Relaxed structures: Mg4RhAu2Ag

In Mg4RhAu2Ag, one Mg atom in 16 (next to 3 Ag, 4 Au, 6 Mg and 1 Rh) was replaced by Ca, Cd or Sn. All runs used one cell of 32 atoms, in which the atoms and the lattice relaxed.

Mg4RhAu2Ag (R-3m), relaxed in HSE06:
{"group": "R-3m", "cell": {"a": 4.558, "c": 22.577}, "sites": [["Ag", "3b", 0, 0, 0.5], ["Au", "6c", 0, 0, 0.2507], ["Mg", "6c", 0, 0, 0.1207], ["Mg", "6c", 0, 0, 0.371], ["Rh", "3a", 0, 0, 0]]}

Ca substituting for Mg (next to 3 Ag, 4 Au, 6 Mg and 1 Rh) in Mg4RhAu2Ag (R-3m), 1 in 16, relaxed in r2SCAN:
{"group": "R3m", "cell": {"a": 9.155, "c": 22.668}, "sites": [["Ag", "3a", 0, 0, 0.4999], ["Ag", "9b", 0.1736, 0.3473, 0.8309], ["Au", "3a", 0, 0, 0.2506], ["Au", "3a", 0, 0, 0.747], ["Au", "9b", 0.013, 0.5065, 0.2525], ["Au", "9b", 0.167, 0.334, 0.0827], ["Ca", "3a", 0, 0, 0.8792], ["Mg", "3a", 0, 0, 0.1198], ["Mg", "3a", 0, 0, 0.3718], ["Mg", "3a", 0, 0, 0.6292], ["Mg", "9b", 0.0003, 0.5001, 0.8788], ["Mg", "9b", 0.0006, 0.5003, 0.3717], ["Mg", "9b", 0.0013, 0.5007, 0.1206], ["Mg", "9b", 0.1684, 0.3367, 0.9625], ["Rh", "3a", 0, 0, 0.0033], ["Rh", "9b", 0.1668, 0.3335, 0.3333]]}

Ca substituting for Mg (next to 3 Ag, 4 Au, 6 Mg and 1 Rh) in Mg4RhAu2Ag (R-3m), 1 in 16, relaxed in PBEsol:
{"group": "R3m", "cell": {"a": 9.119, "c": 22.544}, "sites": [["Ag", "3a", 0, 0, 0.5001], ["Ag", "9b", 0.0133, 0.5066, 0.5022], ["Au", "3a", 0, 0, 0.2531], ["Au", "3a", 0, 0, 0.7493], ["Au", "9b", 0.0007, 0.5003, 0.2509], ["Au", "9b", 0.1729, 0.3458, 0.0808], ["Ca", "3a", 0, 0, 0.1208], ["Mg", "3a", 0, 0, 0.3712], ["Mg", "3a", 0, 0, 0.6279], ["Mg", "3a", 0, 0, 0.8797], ["Mg", "9b", 0.0027, 0.5014, 0.3714], ["Mg", "9b", 0.1668, 0.3336, 0.4549], ["Mg", "9b", 0.167, 0.3339, 0.9612], ["Mg", "9b", 0.1671, 0.3342, 0.2121], ["Rh", "3a", 0, 0, 0.9968], ["Rh", "9b", 0.0001, 0.5001, 0.0001]]}

Ca substituting for Mg (next to 3 Ag, 4 Au, 6 Mg and 1 Rh) in Mg4RhAu2Ag (R-3m), 1 in 16, relaxed in HSE06:
{"group": "R3m", "cell": {"a": 9.177, "c": 22.831}, "sites": [["Ag", "3a", 0, 0, 0.5001], ["Ag", "9b", 0.0149, 0.5075, 0.5028], ["Au", "3a", 0, 0, 0.2529], ["Au", "3a", 0, 0, 0.7493], ["Au", "9b", 0.0007, 0.5004, 0.2508], ["Au", "9b", 0.1736, 0.3473, 0.0804], ["Ca", "3a", 0, 0, 0.1202], ["Mg", "3a", 0, 0, 0.37], ["Mg", "3a", 0, 0, 0.6288], ["Mg", "3a", 0, 0, 0.8813], ["Mg", "9b", 0.0034, 0.5017, 0.3702], ["Mg", "9b", 0.1668, 0.3336, 0.4538], ["Mg", "9b", 0.167, 0.334, 0.9621], ["Mg", "9b", 0.1673, 0.3346, 0.2134], ["Rh", "3a", 0, 0, 0.9967], ["Rh", "9b", 0, 0.5, 0]]}

Cd substituting for Mg (next to 3 Ag, 4 Au, 6 Mg and 1 Rh) in Mg4RhAu2Ag (R-3m), 1 in 16, relaxed in r2SCAN:
{"group": "R3m", "cell": {"a": 9.103, "c": 22.51}, "sites": [["Ag", "3a", 0, 0, 0.4996], ["Ag", "9b", 0.1688, 0.3375, 0.833], ["Au", "3a", 0, 0, 0.2506], ["Au", "3a", 0, 0, 0.7469], ["Au", "9b", 0.0057, 0.5028, 0.2516], ["Au", "9b", 0.167, 0.3339, 0.083], ["Cd", "3a", 0, 0, 0.8763], ["Mg", "3a", 0, 0, 0.1212], ["Mg", "3a", 0, 0, 0.3714], ["Mg", "3a", 0, 0, 0.6279], ["Mg", "9b", 0, 0.5, 0.8788], ["Mg", "9b", 0.0003, 0.5001, 0.6286], ["Mg", "9b", 0.167, 0.3339, 0.4547], ["Mg", "9b", 0.1672, 0.3344, 0.7052], ["Rh", "3a", 0, 0, 0.0005], ["Rh", "9b", 0.0003, 0.5001, 0.0002]]}

Cd substituting for Mg (next to 3 Ag, 4 Au, 6 Mg and 1 Rh) in Mg4RhAu2Ag (R-3m), 1 in 16, relaxed in PBEsol:
{"group": "R3m", "cell": {"a": 9.067, "c": 22.401}, "sites": [["Ag", "3a", 0, 0, 0.4995], ["Ag", "9b", 0.1688, 0.3376, 0.8331], ["Au", "3a", 0, 0, 0.2507], ["Au", "3a", 0, 0, 0.7468], ["Au", "9b", 0.0048, 0.5024, 0.2517], ["Au", "9b", 0.167, 0.3341, 0.0829], ["Cd", "3a", 0, 0, 0.876], ["Mg", "3a", 0, 0, 0.1215], ["Mg", "3a", 0, 0, 0.3717], ["Mg", "3a", 0, 0, 0.6275], ["Mg", "9b", 0.0005, 0.5002, 0.6281], ["Mg", "9b", 0.1668, 0.3335, 0.2118], ["Mg", "9b", 0.1672, 0.3344, 0.7055], ["Mg", "9b", 0.1672, 0.3345, 0.4552], ["Rh", "3a", 0, 0, 0.0002], ["Rh", "9b", 0.0001, 0.5, 0.0003]]}

Cd substituting for Mg (next to 3 Ag, 4 Au, 6 Mg and 1 Rh) in Mg4RhAu2Ag (R-3m), 1 in 16, relaxed in HSE06:
{"group": "R3m", "cell": {"a": 9.125, "c": 22.638}, "sites": [["Ag", "3a", 0, 0, 0.4995], ["Ag", "9b", 0.1692, 0.3385, 0.833], ["Au", "3a", 0, 0, 0.2507], ["Au", "3a", 0, 0, 0.7468], ["Au", "9b", 0.0054, 0.5027, 0.2518], ["Au", "9b", 0.167, 0.3341, 0.0829], ["Cd", "3a", 0, 0, 0.8766], ["Mg", "3a", 0, 0, 0.1204], ["Mg", "3a", 0, 0, 0.3708], ["Mg", "3a", 0, 0, 0.6284], ["Mg", "9b", 0.0008, 0.5004, 0.6291], ["Mg", "9b", 0.1667, 0.3335, 0.2129], ["Mg", "9b", 0.1671, 0.3343, 0.7046], ["Mg", "9b", 0.1672, 0.3343, 0.4541], ["Rh", "3a", 0, 0, 0.0008], ["Rh", "9b", 0.0004, 0.5002, 0.0003]]}

Sn substituting for Mg (next to 3 Ag, 4 Au, 6 Mg and 1 Rh) in Mg4RhAu2Ag (R-3m), 1 in 16, relaxed in r2SCAN:
{"group": "R3m", "cell": {"a": 9.112, "c": 22.606}, "sites": [["Ag", "3a", 0, 0, 0.4995], ["Ag", "9b", 0.0093, 0.5047, 0.5011], ["Au", "3a", 0, 0, 0.2534], ["Au", "3a", 0, 0, 0.7494], ["Au", "9b", 0.0008, 0.5004, 0.2502], ["Au", "9b", 0.17, 0.34, 0.0814], ["Mg", "3a", 0, 0, 0.3716], ["Mg", "3a", 0, 0, 0.6284], ["Mg", "3a", 0, 0, 0.8809], ["Mg", "9b", 0.0003, 0.5001, 0.1207], ["Mg", "9b", 0.0018, 0.5009, 0.6283], ["Mg", "9b", 0.0036, 0.5018, 0.3707], ["Mg", "9b", 0.1671, 0.3342, 0.212], ["Rh", "3a", 0, 0, 0.0033], ["Rh", "9b", 0.1671, 0.3341, 0.3324], ["Sn", "3a", 0, 0, 0.123]]}

Sn substituting for Mg (next to 3 Ag, 4 Au, 6 Mg and 1 Rh) in Mg4RhAu2Ag (R-3m), 1 in 16, relaxed in PBEsol:
{"group": "R3m", "cell": {"a": 9.079, "c": 22.495}, "sites": [["Ag", "3a", 0, 0, 0.4993], ["Ag", "9b", 0.0084, 0.5042, 0.501], ["Au", "3a", 0, 0, 0.2531], ["Au", "3a", 0, 0, 0.7494], ["Au", "9b", 0.0006, 0.5003, 0.2504], ["Au", "9b", 0.1698, 0.3397, 0.0813], ["Mg", "3a", 0, 0, 0.3717], ["Mg", "3a", 0, 0, 0.6281], ["Mg", "3a", 0, 0, 0.8804], ["Mg", "9b", 0.0002, 0.5001, 0.1211], ["Mg", "9b", 0.0017, 0.5008, 0.628], ["Mg", "9b", 0.0036, 0.5018, 0.3712], ["Mg", "9b", 0.1672, 0.3344, 0.2117], ["Rh", "3a", 0, 0, 0.0033], ["Rh", "9b", 0.1669, 0.3338, 0.3325], ["Sn", "3a", 0, 0, 0.1231]]}

Sn substituting for Mg (next to 3 Ag, 4 Au, 6 Mg and 1 Rh) in Mg4RhAu2Ag (R-3m), 1 in 16, relaxed in HSE06:
{"group": "R3m", "cell": {"a": 9.131, "c": 22.721}, "sites": [["Ag", "3a", 0, 0, 0.5011], ["Ag", "9b", 0.1717, 0.3433, 0.8321], ["Au", "3a", 0, 0, 0.251], ["Au", "3a", 0, 0, 0.7469], ["Au", "9b", 0.0058, 0.5029, 0.2519], ["Au", "9b", 0.1671, 0.3341, 0.0831], ["Mg", "3a", 0, 0, 0.1181], ["Mg", "3a", 0, 0, 0.3712], ["Mg", "3a", 0, 0, 0.629], ["Mg", "9b", 0.0008, 0.5004, 0.1208], ["Mg", "9b", 0.1668, 0.3335, 0.2134], ["Mg", "9b", 0.1674, 0.3349, 0.7044], ["Mg", "9b", 0.1683, 0.3367, 0.9631], ["Rh", "3a", 0, 0, 0.9963], ["Rh", "9b", 0.0013, 0.5006, 0.0011], ["Sn", "3a", 0, 0, 0.8771]]}
